Relaxed structures: NaYS2

In NaYS2, one Na atom in 7 was replaced by Mg, Sr or Cd. All runs used one cell of 28 atoms, in which the atoms and the lattice relaxed.

Mg substituting for Na in NaYS2 (R-3m), 1 in 7, relaxed in r2SCAN (VASP):
{"group": "R-3", "cell": {"a": 10.433, "c": 19.454}, "sites": [["Mg", "3a", 0, 0, 0], ["Na", "18f", 0.0467, 0.8111, 0.6659], ["S", "6c", 0, 0, 0.2455], ["S", "18f", 0.0442, 0.8174, 0.9149], ["S", "18f", 0.048, 0.8083, 0.4226], ["Y", "3b", 0, 0, 0.5], ["Y", "18f", 0.0458, 0.8073, 0.1684]]}

Mg substituting for Na in NaYS2 (R-3m), 1 in 7, relaxed in PBE (GPAW):
{"group": "R-3", "cell": {"a": 10.454, "c": 19.639}, "sites": [["Mg", "3a", 0, 0, 0], ["Na", "18f", 0.0472, 0.8102, 0.6662], ["S", "6c", 0, 0, 0.2448], ["S", "18f", 0.0441, 0.8177, 0.914], ["S", "18f", 0.0479, 0.8083, 0.4235], ["Y", "3b", 0, 0, 0.5], ["Y", "18f", 0.0459, 0.8075, 0.1685]]}

Sr substituting for Na in NaYS2 (R-3m), 1 in 7, relaxed in r2SCAN (VASP):
{"group": "R-3", "cell": {"a": 10.505, "c": 20.003}, "sites": [["Na", "18f", 0.0443, 0.2327, 0.666], ["S", "6c", 0, 0, 0.2431], ["S", "18f", 0.046, 0.2377, 0.4235], ["S", "18f", 0.0486, 0.2396, 0.9098], ["Sr", "3a", 0, 0, 0], ["Y", "3b", 0, 0, 0.5], ["Y", "18f", 0.0496, 0.2397, 0.168]]}

Sr substituting for Na in NaYS2 (R-3m), 1 in 7, relaxed in PBE (GPAW):
{"group": "R-3", "cell": {"a": 10.521, "c": 20.183}, "sites": [["Na", "18f", 0.0428, 0.2317, 0.6666], ["S", "6c", 0, 0, 0.2421], ["S", "18f", 0.0461, 0.2377, 0.4243], ["S", "18f", 0.0484, 0.2391, 0.9092], ["Sr", "3a", 0, 0, 0], ["Y", "3b", 0, 0, 0.5], ["Y", "18f", 0.0494, 0.2397, 0.1678]]}

Cd substituting for Na in NaYS2 (R-3m), 1 in 7, relaxed in r2SCAN (VASP):
{"group": "R-3", "cell": {"a": 10.461, "c": 19.84}, "sites": [["Cd", "3a", 0, 0, 0], ["Na", "18f", 0.0484, 0.8083, 0.6664], ["S", "6c", 0, 0, 0.2453], ["S", "18f", 0.046, 0.808, 0.4233], ["S", "18f", 0.0464, 0.8152, 0.9106], ["Y", "3b", 0, 0, 0.5], ["Y", "18f", 0.0479, 0.8093, 0.1691]]}

Cd substituting for Na in NaYS2 (R-3m), 1 in 7, relaxed in PBE (GPAW):
{"group": "R-3", "cell": {"a": 10.491, "c": 20.11}, "sites": [["Cd", "3a", 0, 0, 0], ["Na", "18f", 0.0484, 0.8087, 0.6662], ["S", "6c", 0, 0, 0.2441], ["S", "18f", 0.0461, 0.8083, 0.4244], ["S", "18f", 0.0466, 0.8145, 0.909], ["Y", "3b", 0, 0, 0.5], ["Y", "18f", 0.0481, 0.8096, 0.1688]]}
